Monoclinic Pd8Sn3Pb from first principles

Pd8Sn3Pb was modelled from Pd2Sn (Pnma) by replacing 25% of the Sn by Pb in an ordered pattern.

VASP relaxed the cell in PBEsol, with PBE PAW potentials (Pd, Sn_d, Pb_d), a 450 eV cutoff, Gaussian smearing of 0.1 eV. A copy was also relaxed with the machine-learned potential PET-MAD-S 1.6.

Computing times, on virtual CPUs of a shared Intel Xeon server
Method | k-points | One run
PBEsol (VASP) | 6×8×4 | 2.4 min on 4 CPUs
r2SCAN (VASP) | 6×8×4 | 2.8 min on 8 CPUs
PET-MAD-S 1.6 | n/a | under 1 s on 1 CPU
One run is the wall time to compute the 12-atom cell from scratch, at fixed geometry with those k-points, plus any analysis of its bands, orbitals and charges, which differs between methods.

The density of states is a broadened average over interpolated bands, and can be 20% or more from the value at the Fermi level itself.

data_Pd8Sn3Pb
_symmetry_space_group_name_H-M 'Pm'
_symmetry_Int_Tables_number 6
_cell_length_a 5.656
_cell_length_b 4.327
_cell_length_c 8.199
_cell_angle_alpha 90
_cell_angle_beta 90.58
_cell_angle_gamma 90
loop_
_atom_site_label
_atom_site_fract_x
_atom_site_fract_y
_atom_site_fract_z
Pd1 0.5494 0.5 0.2835
Pd2 0.4362 0 0.7177
Pd3 0.9452 0 0.7934
Pd4 0.0515 0.5 0.2095
Pd5 0.668 0.5 0.9446
Pd6 0.3262 0 0.0626
Pd7 0.8378 0 0.4324
Pd8 0.1793 0.5 0.5571
Pb1 0.7019 0.5 0.6117
Sn1 0.3061 0 0.3889
Sn2 0.799 0 0.1101
Sn3 0.1995 0.5 0.8884

Property | Method and value
Formation energy (eV/atom) | PBEsol gives −0.482, PET-MAD-S 1.6 gives −0.462
Volume per atom (Å³) | PBEsol gives 16.72, PET-MAD-S 1.6 gives 17.15
Bulk modulus (GPa) | PET-MAD-S 1.6 gives 114
Density of states within 0.4 eV of E_F (states/eV per atom) | PBEsol gives 0.37

It has no band gap in PBEsol, and the states at the Fermi level are mainly Pd d.

At 0 K, PET-MAD-S 1.6 finds no imaginary vibration in a supercell of 48 atoms. Its PBEsol energy of mixing from Pd2Sn and Pd2Pb in the Pnma structure is +6 meV/atom.